Relaxed structures: HfWTe8

Films of HfWTe8 with (100) faces were cut to different thicknesses. Each has the bulk's composition, and bare surfaces. The in-plane lattice was held at the bulk's, and all atoms relaxed.

The (100) surface of HfWTe8 (P422), 6.6 Å film, relaxed in PBE (VASP):
10
Lattice="7.012 0 0 0 6.605 0 0 0 17.2613" pbc="T T F"
Te 5.192 0.626 6.45
Te 1.82 5.979 6.45
Te 1.854 2.044 7.499
Te 5.158 4.561 7.499
Hf 0 0 8.631
W 3.506 0 8.631
Te 5.158 2.044 9.762
Te 1.854 4.561 9.762
Te 1.82 0.626 10.811
Te 5.192 5.979 10.811

The (100) surface of HfWTe8 (P422), 13.2 Å film, relaxed in PBE (VASP):
20
Lattice="7.012 0 0 0 6.605 0 0 0 23.8671" pbc="T T F"
Te 5.184 0.67 6.584
Te 1.828 5.935 6.584
Te 1.846 2.084 7.667
Te 5.166 4.521 7.667
Hf 0 0 8.759
W 3.506 0 8.762
Te 5.169 2.172 9.636
Te 1.843 4.433 9.636
Te 1.837 0.998 10.87
Te 5.175 5.607 10.87
Te 5.175 0.998 12.997
Te 1.837 5.607 12.997
Te 1.843 2.172 14.231
Te 5.169 4.433 14.231
Hf 0 0 15.108
W 3.506 0 15.105
Te 5.166 2.084 16.2
Te 1.846 4.521 16.2
Te 1.828 0.67 17.283
Te 5.184 5.935 17.283

The (100) surface of HfWTe8 (P422), 19.8 Å film, relaxed in PBE (VASP):
30
Lattice="7.012 0 0 0 6.605 0 0 0 30.4728" pbc="T T F"
Te 5.185 0.634 6.532
Te 1.827 5.971 6.532
Te 1.848 2.106 7.67
Te 5.164 4.499 7.67
Hf 0 0 8.732
W 3.506 0 8.733
Te 5.172 2.155 9.649
Te 1.84 4.45 9.649
Te 1.848 1.016 10.828
Te 5.164 5.589 10.828
Te 5.177 0.91 13.08
Te 1.835 5.695 13.08
Te 1.839 2.125 14.313
Te 5.173 4.48 14.313
Hf 0 0 15.236
W 3.506 0 15.236
Te 5.173 2.125 16.16
Te 1.839 4.48 16.16
Te 1.835 0.91 17.393
Te 5.177 5.695 17.393
Te 5.164 1.016 19.645
Te 1.848 5.589 19.645
Te 1.84 2.155 20.823
Te 5.172 4.45 20.823
Hf 0 0 21.741
W 3.506 0 21.74
Te 5.164 2.106 22.802
Te 1.848 4.499 22.802
Te 1.827 0.634 23.941
Te 5.185 5.971 23.941
